Relaxed structures: Mo3Co2NiSi3

Films of Mo3Co2NiSi3 with (11-20) faces were cut to different thicknesses. Each has the bulk's composition, and bare surfaces. Indices refer to the conventional cell of the ordered crystal (P3m1). The in-plane lattice was held at the bulk's, and all atoms relaxed.

The (11-20) surface of Mo3Co2NiSi3 (P3m1), 3.8 Å film, spin-polarized, relaxed in r2SCAN (VASP):
18
Lattice="10.1995 0 0 0 6.5721 0 0 0 14.8941" pbc="T T F"
Co 3.391 1.964 5.571
Mo 4.302 4.49 6.023
Si 9.073 5.229 6.235
Si 1.228 1.601 6.452
Co 6.762 5.33 6.52
Mo 5.311 1.018 6.846
Ni 0.005 3.39 7.287
Si 7.832 3.514 7.253
Mo 2.895 6.325 7.255
Ni 0.005 0.104 7.607
Si 7.832 0.228 7.641
Mo 2.895 3.039 7.639
Mo 5.311 4.304 8.048
Co 6.762 2.044 8.374
Si 1.228 4.887 8.442
Si 9.073 1.943 8.659
Mo 4.302 1.204 8.871
Co 3.391 5.25 9.323

The (11-20) surface of Mo3Co2NiSi3 (P3m1), 3.8 Å film, spin-polarized, relaxed in PBEsol (VASP):
18
Lattice="10.129 0 0 0 6.5601 0 0 0 14.8941" pbc="T T F"
Co 3.377 1.981 5.633
Mo 4.282 4.469 6.018
Si 9.026 5.226 6.234
Si 1.221 1.586 6.456
Co 6.695 5.324 6.506
Mo 5.256 1.044 6.827
Si 7.755 3.508 7.246
Mo 2.897 6.282 7.247
Ni 0.007 3.381 7.272
Ni 0.007 0.1 7.623
Si 7.755 0.228 7.648
Mo 2.897 3.002 7.648
Mo 5.256 4.324 8.067
Co 6.695 2.043 8.388
Si 1.221 4.866 8.438
Si 9.026 1.946 8.66
Mo 4.282 1.189 8.876
Co 3.377 5.261 9.262

The (11-20) surface of Mo3Co2NiSi3 (P3m1), 5.7 Å film, relaxed in r2SCAN (VASP):
27
Lattice="10.1995 0 0 0 6.5721 0 0 0 16.7882" pbc="T T F"
Co 3.212 1.229 6.366
Mo 5.981 1.158 6.42
Mo 2.484 3.398 6.432
Si 7.749 3.272 6.563
Si 9.178 5.374 6.605
Co 6.936 5.479 6.572
Ni 10.096 3.296 6.684
Si 0.985 1.302 6.779
Mo 4.409 5.733 6.882
Ni 10.078 0.011 8.394
Mo 4.406 1.778 8.394
Co 6.91 2.06 8.394
Si 9.142 2.14 8.394
Co 3.33 3.929 8.394
Mo 5.987 4.295 8.394
Si 0.898 4.371 8.394
Mo 2.48 6.419 8.394
Si 7.702 6.525 8.394
Mo 4.409 5.733 9.907
Si 0.985 1.302 10.009
Ni 10.096 3.296 10.105
Si 7.749 3.272 10.225
Si 9.178 5.374 10.184
Co 6.936 5.479 10.216
Co 3.212 1.229 10.422
Mo 5.981 1.158 10.368
Mo 2.484 3.398 10.356

The (11-20) surface of Mo3Co2NiSi3 (P3m1), 5.7 Å film, relaxed in PBEsol (VASP):
27
Lattice="10.129 0 0 0 6.5601 0 0 0 16.7882" pbc="T T F"
Co 3.221 1.237 6.362
Mo 5.928 1.157 6.43
Mo 2.48 3.403 6.436
Si 7.683 3.258 6.563
Co 6.866 5.444 6.559
Si 9.112 5.376 6.602
Ni 10.032 3.295 6.672
Si 0.996 1.308 6.803
Mo 4.405 5.737 6.907
Ni 9.994 0.009 8.394
Mo 4.356 1.792 8.394
Co 6.865 2.033 8.394
Si 9.087 2.144 8.394
Co 3.302 3.947 8.394
Mo 5.926 4.235 8.394
Si 0.895 4.361 8.394
Mo 2.463 6.412 8.394
Si 7.604 6.479 8.394
Mo 4.405 5.737 9.881
Si 0.996 1.308 9.985
Ni 10.032 3.295 10.116
Si 7.683 3.258 10.226
Co 6.866 5.444 10.229
Si 9.112 5.376 10.187
Co 3.221 1.237 10.426
Mo 5.928 1.157 10.358
Mo 2.48 3.403 10.352

The (11-20) surface of Mo3Co2NiSi3 (P3m1), 7.6 Å film, relaxed in r2SCAN (VASP):
36
Lattice="10.1995 0 0 0 6.5721 0 0 0 18.6824" pbc="T T F"
Co 3.19 1.214 6.317
Mo 2.375 3.315 6.336
Mo 5.969 1.232 6.501
Co 6.982 5.501 6.543
Si 7.783 3.302 6.605
Ni 10.081 3.269 6.649
Si 9.26 5.411 6.58
Si 0.917 1.223 6.694
Mo 4.452 5.825 6.872
Co 3.199 4.166 8.184
Mo 4.369 1.931 8.329
Mo 5.985 4.314 8.34
Ni 10.144 0.013 8.422
Si 9.23 2.153 8.446
Si 0.823 4.388 8.373
Mo 2.518 6.528 8.414
Si 7.747 6.534 8.357
Co 6.973 2.116 8.47
Co 6.973 5.402 10.213
Si 9.23 5.439 10.236
Mo 5.985 1.028 10.343
Si 0.823 1.102 10.309
Mo 2.518 3.241 10.268
Si 7.747 3.248 10.325
Ni 10.144 3.299 10.261
Mo 4.369 5.217 10.354
Co 3.199 0.88 10.499
Mo 4.452 2.539 11.81
Si 0.917 4.509 11.989
Ni 10.081 6.555 12.034
Si 7.783 0.016 12.077
Si 9.26 2.125 12.102
Co 6.982 2.214 12.14
Mo 5.969 4.518 12.181
Mo 2.375 0.029 12.347
Co 3.19 4.5 12.366

The (11-20) surface of Mo3Co2NiSi3 (P3m1), 7.6 Å film, relaxed in PBEsol (VASP):
36
Lattice="10.129 0 0 0 6.5601 0 0 0 18.6824" pbc="T T F"
Mo 2.373 3.307 6.334
Co 3.204 1.227 6.393
Mo 5.901 1.266 6.507
Co 6.896 5.469 6.51
Si 7.721 3.285 6.603
Ni 10.017 3.262 6.64
Si 9.182 5.403 6.564
Si 0.92 1.228 6.708
Mo 4.479 5.851 6.992
Co 3.168 4.177 8.168
Si 7.658 6.496 8.331
Ni 10.061 0.002 8.411
Mo 4.352 1.971 8.42
Mo 5.954 4.253 8.352
Si 0.82 4.37 8.372
Mo 2.471 6.525 8.43
Co 6.938 2.085 8.475
Si 9.176 2.145 8.452
Co 6.938 5.365 10.208
Si 9.176 5.425 10.231
Mo 5.954 0.973 10.33
Si 0.82 1.09 10.31
Mo 2.471 3.245 10.252
Ni 10.061 3.282 10.272
Mo 4.352 5.251 10.263
Si 7.658 3.216 10.351
Co 3.168 0.897 10.514
Mo 4.479 2.571 11.69
Si 0.92 4.508 11.974
Ni 10.017 6.542 12.042
Si 7.721 0.005 12.079
Si 9.182 2.123 12.118
Co 6.896 2.189 12.172
Mo 5.901 4.546 12.175
Mo 2.373 0.027 12.348
Co 3.204 4.507 12.289
